Crystal record: Zr3S5Te (R3)

Zr3S5Te was modelled from Hf3S5Te (R3; itself made from HfS2 by substitution) by replacing Hf by Zr.

Method
HSE06+D3: hybrid DFT (VASP), gave the structure
r2SCAN+D3(BJ): meta-GGA DFT (VASP), relaxed for itself
PET-OMat-S+D3(BJ): machine-learned potential, relaxed for itself

Computing times, on virtual CPUs of a shared Intel Xeon server
Method | k-points | One run
HSE06+D3 (VASP) | 3×3×3 | 7.8 min on 16 CPUs
r2SCAN+D3(BJ) (VASP) | 5×5×5 | 4.3 min on 2 CPUs
r2SCAN+rVV10 (VASP) | 5×5×5 | 9 min on 1 CPU
v2-sregTM (VASP) | 5×5×5 | 4.5 min on 1 CPU
CAM-B3LYP (VASP) | 3×3×3 | 8.2 min on 8 CPUs
PET-OMat-S+D3(BJ) | n/a | under 1 s on 1 CPU
One run is the wall time to compute the 9-atom cell from scratch, at fixed geometry with those k-points, plus any analysis of its bands, orbitals and charges, which differs between methods. Semilocal runs correct the energies, forces and stresses of HSE06+D3 (VASP) for a coarse k-mesh, and a single run's time leaves them out.

Spin-orbit coupling is left out of the properties listed below, though the crystal holds Te. The formation energy's elemental references include the S8 molecule. HSE06+D3 (VASP): In tests on layered crystals, this functional mostly had a layer's own lattice within 1%, but put the layers 2 to 3% too far apart. The HSE06+D3 k-mesh is coarse, which can put its gap about 0.05 eV off.

Structure
The crystal is trigonal (R3). Its primitive cell in fractional coordinates:
a, b, c = 7.331, 7.331, 7.331 Å; α, β, γ = 51.99°, 51.99°, 51.99°
S 0.2613 0.2613 0.2613
S 0.7506 0.4027 0.0772
S 0.4027 0.0772 0.7506
S 0.5946 0.5946 0.5946
S 0.0772 0.7506 0.4027
Te 0.9034 0.9034 0.9034
Zr 0.6624 0.0035 0.3444
Zr 0.3444 0.6624 0.0035
Zr 0.0035 0.3444 0.6624

Properties
Property | Method and value
Band gap (eV) | HSE06+D3 gives 1.37, r2SCAN+D3(BJ) gives 0.94
Formation energy (eV/atom) | r2SCAN+D3(BJ) gives −1.721, PET-OMat-S+D3(BJ) gives −1.529
Volume per atom (Å³) | HSE06+D3 gives 25.13, r2SCAN+D3(BJ) gives 24.65, PET-OMat-S+D3(BJ) gives 23.37
Bulk modulus (GPa) | PET-OMat-S+D3(BJ) gives 34

In HSE06+D3 the gap is indirect. CAM-B3LYP typically makes a semiconductor's gap 2.5 eV too wide. The hybrid CAM-B3LYP in the program VASP disagrees on the band gap, giving 3.97 eV. Rev-vdW-DF2 in the program VASP disagrees on the band gap, giving 0.51 eV.

Stability
At 0 K, PET-OMat-S+D3(BJ) finds no imaginary vibration in a supercell of 72 atoms.